Relaxed structures: LiBaF3

In LiBaF3, every Ba atom was replaced by Ca or Pb. Each began in the structure of LiBaF3, and the atoms and the lattice relaxed within its symmetry.

LiBaF3 (Pm-3m), relaxed in PBEsol (Quantum ESPRESSO):
{"group": "Pm-3m", "cell": {"a": 3.97}, "sites": [["Ba", "1a", 0, 0, 0], ["F", "3c", 0, 0.5, 0.5], ["Li", "1b", 0.5, 0.5, 0.5]]}

LiBaF3 (Pm-3m), relaxed in LDA (GPAW):
{"group": "Pm-3m", "cell": {"a": 3.911}, "sites": [["Ba", "1a", 0, 0, 0], ["F", "3c", 0, 0.5, 0.5], ["Li", "1b", 0.5, 0.5, 0.5]]}

LiCaF3 (Pm-3m), unstable to distortion according to a learned potential, relaxed in PBEsol (Quantum ESPRESSO):
{"group": "Pm-3m", "cell": {"a": 3.694}, "sites": [["Ca", "1a", 0, 0, 0], ["F", "3c", 0, 0.5, 0.5], ["Li", "1b", 0.5, 0.5, 0.5]]}

LiCaF3 (Pm-3m), unstable to distortion according to a learned potential, relaxed in LDA (GPAW):
{"group": "Pm-3m", "cell": {"a": 3.645}, "sites": [["Ca", "1a", 0, 0, 0], ["F", "3c", 0, 0.5, 0.5], ["Li", "1b", 0.5, 0.5, 0.5]]}

LiPbF3 (Pm-3m), unstable to distortion according to a learned potential, relaxed in PBEsol (Quantum ESPRESSO):
{"group": "Pm-3m", "cell": {"a": 3.853}, "sites": [["F", "3c", 0, 0.5, 0.5], ["Li", "1b", 0.5, 0.5, 0.5], ["Pb", "1a", 0, 0, 0]]}

LiPbF3 (Pm-3m), unstable to distortion according to a learned potential, relaxed in LDA (GPAW):
{"group": "Pm-3m", "cell": {"a": 3.8}, "sites": [["F", "3c", 0, 0.5, 0.5], ["Li", "1b", 0.5, 0.5, 0.5], ["Pb", "1a", 0, 0, 0]]}

LiPbF3 (Pm-3m), held on the lattice of LiBaF3, relaxed in PBEsol (Quantum ESPRESSO):
{"group": "Pm-3m", "cell": {"a": 3.97}, "sites": [["F", "3c", 0, 0.5, 0.5], ["Li", "1b", 0.5, 0.5, 0.5], ["Pb", "1a", 0, 0, 0]]}

LiPbF3 (Pm-3m), held on the lattice of LiBaF3, relaxed in LDA (GPAW):
{"group": "Pm-3m", "cell": {"a": 3.911}, "sites": [["F", "3c", 0, 0.5, 0.5], ["Li", "1b", 0.5, 0.5, 0.5], ["Pb", "1a", 0, 0, 0]]}
